Relaxed structures: Rh2ZnAl

In Rh2ZnAl, every Al atom was replaced by Ga, Ge or In. Each began in the structure of Rh2ZnAl, and the atoms and the lattice relaxed within its symmetry.

Rh2ZnAl (P4/mmm), relaxed in LDA (VASP):
{"group": "P4/mmm", "cell": {"a": 2.947, "c": 5.906}, "sites": [["Al", "1d", 0.5, 0.5, 0.5], ["Rh", "2g", 0, 0, 0.2542], ["Zn", "1c", 0.5, 0.5, 0]]}

Rh2ZnAl (P4/mmm), relaxed in BEEF-vdW (VASP):
{"group": "P4/mmm", "cell": {"a": 3.013, "c": 6.079}, "sites": [["Al", "1d", 0.5, 0.5, 0.5], ["Rh", "2g", 0, 0, 0.2577], ["Zn", "1c", 0.5, 0.5, 0]]}

Rh2ZnAl (P4/mmm), relaxed in r2SCAN+D3(BJ) (our DFT code):
{"group": "P4/mmm", "cell": {"a": 2.958, "c": 5.944}, "sites": [["Al", "1d", 0.5, 0.5, 0.5], ["Rh", "2g", 0, 0, 0.2551], ["Zn", "1c", 0.5, 0.5, 0]]}

Rh2ZnAl (P4/mmm), relaxed in HSE12s (our DFT code):
{"group": "P4/mmm", "cell": {"a": 2.958, "c": 5.989}, "sites": [["Al", "1d", 0.5, 0.5, 0.5], ["Rh", "2g", 0, 0, 0.2593], ["Zn", "1c", 0.5, 0.5, 0]]}

Rh2ZnAl (P4/mmm), relaxed in vdW-DF2 (SIESTA):
{"group": "P4/mmm", "cell": {"a": 3.078, "c": 6.206}, "sites": [["Al", "1d", 0.5, 0.5, 0.5], ["Rh", "2g", 0, 0, 0.2578], ["Zn", "1c", 0.5, 0.5, 0]]}

Rh2ZnGa (P4/mmm), relaxed in PBEsol (our DFT code):
{"group": "P4/mmm", "cell": {"a": 2.978, "c": 5.962}, "sites": [["Ga", "1d", 0.5, 0.5, 0.5], ["Rh", "2g", 0, 0, 0.2548], ["Zn", "1c", 0.5, 0.5, 0]]}

Rh2ZnGa (P4/mmm), relaxed in LDA (VASP):
{"group": "P4/mmm", "cell": {"a": 2.956, "c": 5.918}, "sites": [["Ga", "1d", 0.5, 0.5, 0.5], ["Rh", "2g", 0, 0, 0.2546], ["Zn", "1c", 0.5, 0.5, 0]]}

Rh2ZnGa (P4/mmm), relaxed in BEEF-vdW (VASP):
{"group": "P4/mmm", "cell": {"a": 3.035, "c": 6.091}, "sites": [["Ga", "1d", 0.5, 0.5, 0.5], ["Rh", "2g", 0, 0, 0.2564], ["Zn", "1c", 0.5, 0.5, 0]]}

Rh2ZnGa (P4/mmm), relaxed in r2SCAN+D3(BJ) (our DFT code):
{"group": "P4/mmm", "cell": {"a": 2.973, "c": 5.952}, "sites": [["Ga", "1d", 0.5, 0.5, 0.5], ["Rh", "2g", 0, 0, 0.2548], ["Zn", "1c", 0.5, 0.5, 0]]}

Rh2ZnGa (P4/mmm), relaxed in HSE06 (our DFT code):
{"group": "P4/mmm", "cell": {"a": 2.986, "c": 6.002}, "sites": [["Ga", "1d", 0.5, 0.5, 0.5], ["Rh", "2g", 0, 0, 0.2569], ["Zn", "1c", 0.5, 0.5, 0]]}

Rh2ZnGa (P4/mmm), relaxed in HSE12s (our DFT code):
{"group": "P4/mmm", "cell": {"a": 2.979, "c": 5.99}, "sites": [["Ga", "1d", 0.5, 0.5, 0.5], ["Rh", "2g", 0, 0, 0.2575], ["Zn", "1c", 0.5, 0.5, 0]]}

Rh2ZnGe (P4/mmm), relaxed in LDA (VASP):
{"group": "P4/mmm", "cell": {"a": 2.973, "c": 5.95}, "sites": [["Ge", "1d", 0.5, 0.5, 0.5], ["Rh", "2g", 0, 0, 0.2585], ["Zn", "1c", 0.5, 0.5, 0]]}

Rh2ZnGe (P4/mmm), relaxed in BEEF-vdW (VASP):
{"group": "P4/mmm", "cell": {"a": 3.048, "c": 6.129}, "sites": [["Ge", "1d", 0.5, 0.5, 0.5], ["Rh", "2g", 0, 0, 0.2606], ["Zn", "1c", 0.5, 0.5, 0]]}

Rh2ZnGe (P4/mmm), relaxed in r2SCAN+D3(BJ) (our DFT code):
{"group": "P4/mmm", "cell": {"a": 2.99, "c": 5.98}, "sites": [["Ge", "1d", 0.5, 0.5, 0.5], ["Rh", "2g", 0, 0, 0.2595], ["Zn", "1c", 0.5, 0.5, 0]]}

Rh2ZnGe (P4/mmm), relaxed in HSE12s (our DFT code):
{"group": "P4/mmm", "cell": {"a": 2.987, "c": 6.021}, "sites": [["Ge", "1d", 0.5, 0.5, 0.5], ["Rh", "2g", 0, 0, 0.2642], ["Zn", "1c", 0.5, 0.5, 0]]}

Rh2ZnIn (P4/mmm), relaxed in PBEsol (our DFT code):
{"group": "P4/mmm", "cell": {"a": 3.09, "c": 6.132}, "sites": [["In", "1d", 0.5, 0.5, 0.5], ["Rh", "2g", 0, 0, 0.2338], ["Zn", "1c", 0.5, 0.5, 0]]}

Rh2ZnIn (P4/mmm), relaxed in LDA (VASP):
{"group": "P4/mmm", "cell": {"a": 3.066, "c": 6.088}, "sites": [["In", "1d", 0.5, 0.5, 0.5], ["Rh", "2g", 0, 0, 0.2335], ["Zn", "1c", 0.5, 0.5, 0]]}

Rh2ZnIn (P4/mmm), relaxed in BEEF-vdW (VASP):
{"group": "P4/mmm", "cell": {"a": 3.159, "c": 6.258}, "sites": [["In", "1d", 0.5, 0.5, 0.5], ["Rh", "2g", 0, 0, 0.2349], ["Zn", "1c", 0.5, 0.5, 0]]}

Rh2ZnIn (P4/mmm), relaxed in r2SCAN+D3(BJ) (our DFT code):
{"group": "P4/mmm", "cell": {"a": 3.089, "c": 6.124}, "sites": [["In", "1d", 0.5, 0.5, 0.5], ["Rh", "2g", 0, 0, 0.2341], ["Zn", "1c", 0.5, 0.5, 0]]}

Rh2ZnIn (P4/mmm), relaxed in HSE06 (our DFT code):
{"group": "P4/mmm", "cell": {"a": 3.104, "c": 6.158}, "sites": [["In", "1d", 0.5, 0.5, 0.5], ["Rh", "2g", 0, 0, 0.2364], ["Zn", "1c", 0.5, 0.5, 0]]}

Rh2ZnIn (P4/mmm), relaxed in HSE12s (our DFT code):
{"group": "P4/mmm", "cell": {"a": 3.099, "c": 6.142}, "sites": [["In", "1d", 0.5, 0.5, 0.5], ["Rh", "2g", 0, 0, 0.2371], ["Zn", "1c", 0.5, 0.5, 0]]}

Rh2ZnIn (P4/mmm), relaxed in vdW-DF2 (SIESTA):
{"group": "P4/mmm", "cell": {"a": 3.236, "c": 6.395}, "sites": [["In", "1d", 0.5, 0.5, 0.5], ["Rh", "2g", 0, 0, 0.2329], ["Zn", "1c", 0.5, 0.5, 0]]}

Rh2ZnIn (P4/mmm), held on the lattice of Rh2ZnAl, relaxed in r2SCAN (our DFT code):
{"group": "P4/mmm", "cell": {"a": 2.974, "c": 5.974}, "sites": [["In", "1d", 0.5, 0.5, 0.5], ["Rh", "2g", 0, 0, 0.2333], ["Zn", "1c", 0.5, 0.5, 0]]}

Rh2ZnIn (P4/mmm), held on the lattice of Rh2ZnAl, relaxed in PBEsol (our DFT code):
{"group": "P4/mmm", "cell": {"a": 2.967, "c": 5.952}, "sites": [["In", "1d", 0.5, 0.5, 0.5], ["Rh", "2g", 0, 0, 0.2331], ["Zn", "1c", 0.5, 0.5, 0]]}

Rh2ZnIn (P4/mmm), held on the lattice of Rh2ZnAl, relaxed in LDA (VASP):
{"group": "P4/mmm", "cell": {"a": 2.947, "c": 5.906}, "sites": [["In", "1d", 0.5, 0.5, 0.5], ["Rh", "2g", 0, 0, 0.233], ["Zn", "1c", 0.5, 0.5, 0]]}

Rh2ZnIn (P4/mmm), held on the lattice of Rh2ZnAl, relaxed in BEEF-vdW (VASP):
{"group": "P4/mmm", "cell": {"a": 3.013, "c": 6.079}, "sites": [["In", "1d", 0.5, 0.5, 0.5], ["Rh", "2g", 0, 0, 0.2338], ["Zn", "1c", 0.5, 0.5, 0]]}

Rh2ZnIn (P4/mmm), held on the lattice of Rh2ZnAl, relaxed in r2SCAN+D3(BJ) (our DFT code):
{"group": "P4/mmm", "cell": {"a": 2.959, "c": 5.943}, "sites": [["In", "1d", 0.5, 0.5, 0.5], ["Rh", "2g", 0, 0, 0.2332], ["Zn", "1c", 0.5, 0.5, 0]]}

Rh2ZnIn (P4/mmm), held on the lattice of Rh2ZnAl, relaxed in HSE06 (our DFT code):
{"group": "P4/mmm", "cell": {"a": 2.966, "c": 5.998}, "sites": [["In", "1d", 0.5, 0.5, 0.5], ["Rh", "2g", 0, 0, 0.2347], ["Zn", "1c", 0.5, 0.5, 0]]}

Rh2ZnIn (P4/mmm), held on the lattice of Rh2ZnAl, relaxed in HSE12s (our DFT code):
{"group": "P4/mmm", "cell": {"a": 2.958, "c": 5.989}, "sites": [["In", "1d", 0.5, 0.5, 0.5], ["Rh", "2g", 0, 0, 0.2351], ["Zn", "1c", 0.5, 0.5, 0]]}
